Trigonal Pb5HgSe3Te3 from first principles

Pb5HgSe3Te3 was built from Pb5CdSe3Te3 (P3m1; itself made from PbTe by substitution) by replacing Cd by Hg.

Structure relaxed by HSE06 in the program VASP. Relaxed separately: r2SCAN (VASP) and the machine-learned potential MACE-MPA-0.

Computing times, on virtual CPUs of a shared Intel Xeon server
Method | k-points | One run
HSE06 (VASP) | 4×4×1 | 4.7 min on 16 CPUs
r2SCAN (VASP) | 7×7×1 | 7.3 min on 1 CPU
LAK (VASP) | 7×7×1 | 21 min on 1 CPU
CAM-B3LYP (VASP) | 4×4×1 | 2.8 min on 16 CPUs
MACE-MPA-0 | n/a | under 1 s on 1 CPU
One run is the wall time to compute the 12-atom cell from scratch, at fixed geometry with those k-points, plus any analysis of its bands, orbitals and charges, which differs between methods. Semilocal runs correct the energies, forces and stresses of HSE06 (VASP) for a coarse k-mesh, and a single run's time leaves them out.

A machine-learned potential finds that this structure, once disturbed, distorts and gains at least 26 meV per atom. Spin-orbit coupling is left out of the properties listed below, though the crystal holds Hg, Pb and Te. The HSE06 k-mesh is coarse, which can put its gap about 0.05 eV off.

Trigonal, P3m1 (No. 156), with a = 4.442 Å, c = 21.576 Å
Se 1a (0, 0, 0.0126), 1b (1/3, 2/3, 0.1499), 1b (1/3, 2/3, 0.6715)
Hg 1c (2/3, 1/3, 0.0825)
Te 1c (2/3, 1/3, 0.3198), 1a (0, 0, 0.5008), 1c (2/3, 1/3, 0.8427)
Pb 1a (0, 0, 0.2297), 1b (1/3, 2/3, 0.4109), 1c (2/3, 1/3, 0.5924), 1a (0, 0, 0.7528), 1b (1/3, 2/3, 0.9344)

At 0 K, MACE-MPA-0 finds a vibration that is very soft or unstable.

Property | Method and value
Band gap (eV) | HSE06 gives 0.85, r2SCAN gives 0.61
Formation energy (eV/atom) | HSE06 gives −0.433, r2SCAN gives −0.477, MACE-MPA-0 gives −0.401
Volume per atom (Å³) | HSE06 gives 30.72, r2SCAN gives 30.98, MACE-MPA-0 gives 31.58
Harmonic-mean electron mass (m_e) | r2SCAN gives 0.202

In HSE06 the gap is indirect. CAM-B3LYP typically makes a semiconductor's gap 2.5 eV too wide. The hybrid CAM-B3LYP in the program VASP disagrees on the band gap, giving 2.86 eV. The tight-binding model GFN1-xTB disagrees on the volume per atom, giving 27.45 Å³.